Relaxed structures: GdOF

In GdOF, a fraction x of the Gd atoms was replaced by Y. Every composition used one cell of 12 atoms with 4 of these sites, and the atoms and the lattice relaxed.

GdOF (R-3m), spin-polarized, relaxed in r2SCANh:
{"group": "R-3m", "cell": {"a": 3.858, "c": 19.243}, "sites": [["F", "6c", 0, 0, 0.3698], ["Gd", "6c", 0, 0, 0.2415], ["O", "6c", 0, 0, 0.1218]]}

Gd3YO4F4 (Cm), spin-polarized, relaxed in HSE06:
{"group": "Cm", "cell": {"a": 13.013, "b": 3.846, "c": 6.661, "beta": 99.8}, "sites": [["F", "2a", 0.0564, 0, 0.6892], ["F", "2a", 0.0565, 0.5, 0.1816], ["F", "2a", 0.4452, 0.5, 0.3152], ["F", "2a", 0.4469, 0, 0.8153], ["Gd", "2a", 0.1377, 0, 0.3794], ["Gd", "2a", 0.3608, 0, 0.1193], ["Gd", "2a", 0.3617, 0.5, 0.6215], ["O", "2a", 0.182, 0.5, 0.5641], ["O", "2a", 0.1823, 0, 0.0575], ["O", "2a", 0.3155, 0.5, 0.9385], ["O", "2a", 0.3165, 0, 0.4389], ["Y", "2a", 0.1386, 0.5, 0.8796]]}

GdYO2F2 (C2/m), spin-polarized, relaxed in r2SCAN:
{"group": "C2/m", "cell": {"a": 12.917, "b": 3.829, "c": 6.632, "beta": 99.83}, "sites": [["F", "4i", 0.1946, 0, 0.5691], ["F", "4i", 0.1961, 0.5, 0.0614], ["Gd", "4i", 0.1121, 0.5, 0.3698], ["O", "4i", 0.0673, 0, 0.1861], ["O", "4i", 0.068, 0.5, 0.6924], ["Y", "4i", 0.1123, 0, 0.8715]]}

GdYO2F2 (C2/m), spin-polarized, relaxed in r2SCANh:
{"group": "C2/m", "cell": {"a": 12.897, "b": 3.824, "c": 6.623, "beta": 99.83}, "sites": [["F", "4i", 0.1946, 0.5, 0.069], ["F", "4i", 0.1963, 0, 0.5615], ["Gd", "4i", 0.1122, 0, 0.8698], ["O", "4i", 0.0674, 0.5, 0.686], ["O", "4i", 0.0681, 0, 0.1926], ["Y", "4i", 0.1124, 0.5, 0.3716]]}

GdYO2F2 (C2/m), spin-polarized, relaxed in HSE06:
{"group": "C2/m", "cell": {"a": 12.947, "b": 3.828, "c": 6.629, "beta": 99.79}, "sites": [["F", "4i", 0.1941, 0.5, 0.0691], ["F", "4i", 0.1957, 0, 0.5611], ["Gd", "4i", 0.1116, 0, 0.8694], ["O", "4i", 0.0668, 0.5, 0.6856], ["O", "4i", 0.0675, 0, 0.1925], ["Y", "4i", 0.1116, 0.5, 0.3714]]}

GdY3O4F4 (Cm), spin-polarized, relaxed in HSE06:
{"group": "Cm", "cell": {"a": 12.878, "b": 3.81, "c": 6.598, "beta": 99.81}, "sites": [["F", "2a", 0.0536, 0.5, 0.1804], ["F", "2a", 0.0537, 0, 0.6885], ["F", "2a", 0.4431, 0.5, 0.3147], ["F", "2a", 0.4444, 0, 0.8143], ["Gd", "2a", 0.1383, 0, 0.3795], ["O", "2a", 0.1835, 0.5, 0.5646], ["O", "2a", 0.1837, 0, 0.0579], ["O", "2a", 0.3178, 0.5, 0.9394], ["O", "2a", 0.3187, 0, 0.4395], ["Y", "2a", 0.1392, 0.5, 0.8799], ["Y", "2a", 0.3615, 0, 0.1195], ["Y", "2a", 0.3623, 0.5, 0.6218]]}

YOF (R-3m), relaxed in r2SCANh:
{"group": "R-3m", "cell": {"a": 3.79, "c": 18.868}, "sites": [["F", "6c", 0, 0, 0.3695], ["O", "6c", 0, 0, 0.1212], ["Y", "6c", 0, 0, 0.2416]]}

YOF (R-3m), relaxed in HSE06:
{"group": "R-3m", "cell": {"a": 3.791, "c": 18.932}, "sites": [["F", "6c", 0, 0, 0.3699], ["O", "6c", 0, 0, 0.1216], ["Y", "6c", 0, 0, 0.2411]]}
